Relaxed structures: ZrPdSn

One point defect at a time was put into ZrPdSn: Sn vacancy; Pd interstitial; O interstitial. The perfect cell has 24 atoms. Its lattice was held, and the atoms relaxed.

ZrPdSn (F-43m), relaxed in r2SCAN:
{"group": "F-43m", "cell": {"a": 6.357}, "sites": [["Pd", "4c", 0.25, 0.25, 0.25], ["Sn", "4b", 0, 0, 0.5], ["Zr", "4a", 0, 0, 0]]}

A neutral Sn vacancy in ZrPdSn (F-43m), 24-atom cell, relaxed in r2SCAN:
{"group": "F-43m", "cell": {"a": 12.715}, "sites": [["Pd", "16e", 0.1236, 0.1236, 0.1236], ["Pd", "16e", 0.1254, 0.1254, 0.6254], ["Sn", "4d", 0.25, 0.25, 0.75], ["Sn", "24f", 0, 0, 0.252], ["Zr", "4a", 0, 0, 0], ["Zr", "4b", 0, 0, 0.5], ["Zr", "24g", 0.0005, 0.25, 0.25]]}

A neutral Sn vacancy in ZrPdSn (F-43m), 24-atom cell, relaxed in PBE:
{"group": "F-43m", "cell": {"a": 12.782}, "sites": [["Pd", "16e", 0.1242, 0.1242, 0.1242], ["Pd", "16e", 0.1254, 0.1254, 0.6254], ["Sn", "4d", 0.25, 0.25, 0.75], ["Sn", "24f", 0, 0, 0.2518], ["Zr", "4a", 0, 0, 0], ["Zr", "4b", 0, 0, 0.5], ["Zr", "24g", 0.0002, 0.25, 0.25]]}

A neutral Pd interstitial in ZrPdSn (F-43m), 24-atom cell, relaxed in r2SCAN:
{"group": "F-43m", "cell": {"a": 12.715}, "sites": [["Pd", "4a", 0, 0, 0], ["Pd", "4b", 0, 0, 0.5], ["Pd", "4d", 0.25, 0.25, 0.75], ["Pd", "24g", 0.001, 0.25, 0.25], ["Sn", "16e", 0.1232, 0.1232, 0.6232], ["Sn", "16e", 0.1258, 0.1258, 0.1258], ["Zr", "16e", 0.1219, 0.1219, 0.8781], ["Zr", "16e", 0.1248, 0.1248, 0.3752]]}

A neutral Pd interstitial in ZrPdSn (F-43m), 24-atom cell, relaxed in PBE:
{"group": "F-43m", "cell": {"a": 12.782}, "sites": [["Pd", "4a", 0, 0, 0], ["Pd", "4c", 0.25, 0.25, 0.25], ["Pd", "4d", 0.25, 0.25, 0.75], ["Pd", "24f", 0, 0, 0.2509], ["Sn", "16e", 0.1242, 0.1242, 0.3758], ["Sn", "16e", 0.127, 0.127, 0.873], ["Zr", "16e", 0.1251, 0.1251, 0.6251], ["Zr", "16e", 0.1281, 0.1281, 0.1281]]}

A neutral O interstitial in ZrPdSn (F-43m), 24-atom cell, relaxed in r2SCAN:
25
Lattice="-4.4954 2.5954 -7.3409 4.4954 2.5954 -7.3409 0 -5.1908 -7.3409" pbc="T T T"
Sn -0.026 -0.001 -16.503
Zr -0.043 -2.575 -14.682
Zr 2.188 1.328 -14.595
Pd -0.063 0.011 -13.752
Sn 2.196 -1.316 -12.868
Sn -0.055 2.623 -12.89
Sn -2.229 -1.313 -12.662
Zr -2.223 3.874 -11.08
Zr 0.012 0.076 -11.008
Zr 2.184 3.837 -11.008
Zr 4.467 0.012 -10.923
Pd 2.243 -1.268 -10.151
Pd -0.024 2.605 -10.088
Pd -2.262 -1.294 -9.957
Sn -0.012 -2.593 -9.603
Sn -2.263 1.314 -9.162
Sn 2.236 1.3 -9.143
O 1.042 -3.202 -7.854
Zr 0.073 -5.051 -7.387
Zr 2.159 -1.438 -7.387
Pd 2.219 1.31 -6.451
Pd -2.293 1.34 -6.412
Pd -0.118 -2.532 -6.146
Sn -0.014 0.048 -5.527
Pd -0.032 -0.018 -2.81

A neutral O interstitial in ZrPdSn (F-43m), 24-atom cell, relaxed in PBE:
25
Lattice="-4.519 2.6091 -7.3796 4.519 2.6091 -7.3796 0 -5.2181 -7.3796" pbc="T T T"
Sn -0.029 0.001 -16.592
Zr -0.044 -2.588 -14.759
Zr 2.199 1.335 -14.678
Pd -0.061 0.011 -13.823
Sn -0.058 2.638 -12.955
Sn 2.205 -1.323 -12.937
Sn -2.239 -1.321 -12.727
Zr 0.009 0.075 -11.066
Zr 2.195 3.861 -11.066
Zr 4.485 0.015 -10.994
Pd 2.249 -1.274 -10.203
Pd -0.029 2.621 -10.142
Pd -2.292 -1.29 -10.015
Sn -0.029 -2.597 -9.616
Sn -2.279 1.323 -9.212
Sn 2.243 1.309 -9.192
O 1.133 -3.268 -7.871
Zr 0.076 -5.082 -7.432
Zr 2.176 -1.445 -7.432
Pd 2.228 1.318 -6.482
Pd -2.303 1.345 -6.443
Pd -0.124 -2.542 -6.217
Sn -0.015 0.05 -5.557
Zr 2.274 1.292 -3.752
Pd -0.036 -0.013 -2.824
